Relaxed structures: UPS

Films of UPS with (100) faces were cut to different thicknesses. Each has the bulk's composition, and bare surfaces. The in-plane lattice was held at the bulk's, and all atoms relaxed.

The (100) surface of UPS (P4/nmm), 3.7 Å film, spin-polarized, relaxed in PBEsol:
6
Lattice="3.7128 0 0 0 7.7561 0 0 0 14.8565" pbc="T T F"
S 1.856 4 5.786
P 0 0.408 6.9
U 0 5.427 7.02
U 1.856 2.329 7.836
P 1.856 7.348 7.957
S 0 3.756 9.07

The (100) surface of UPS (P4/nmm), 5.6 Å film, spin-polarized, relaxed in PBEsol:
9
Lattice="3.7128 0 0 0 7.7561 0 0 0 16.713" pbc="T T F"
S 1.856 4.848 6.469
U 1.856 2.2 6.641
P 0 0.111 6.666
P 1.856 0.013 8.356
S 0 2.819 8.356
U 0 5.506 8.356
P 0 0.111 10.047
U 1.856 2.2 10.072
S 1.856 4.848 10.244

The (100) surface of UPS (P4/nmm), 7.4 Å film, spin-polarized, relaxed in PBEsol:
12
Lattice="3.7128 0 0 0 7.7561 0 0 0 18.5695" pbc="T T F"
S 1.856 4.787 6.348
P 0 0.201 6.531
U 1.856 2.149 6.763
U 0 5.589 8.12
P 1.856 0.027 8.499
S 0 2.818 8.53
S 1.856 4.938 10.04
P 0 7.73 10.071
U 1.856 2.167 10.449
U 0 5.607 11.806
P 1.856 7.555 12.038
S 0 2.969 12.222

The (100) surface of UPS (P4/nmm), 9.3 Å film, spin-polarized, relaxed in PBEsol:
15
Lattice="3.7128 0 0 0 7.7561 0 0 0 20.426" pbc="T T F"
S 1.856 4.845 6.411
P 0 0.106 6.697
U 1.856 2.21 6.687
P 1.856 0.004 8.348
U 0 5.533 8.259
S 0 2.817 8.42
U 1.856 2.191 10.213
S 1.856 4.971 10.213
P 0 7.734 10.213
S 0 2.817 12.006
P 1.856 0.004 12.078
U 0 5.533 12.167
P 0 0.106 13.729
U 1.856 2.21 13.739
S 1.856 4.845 14.015
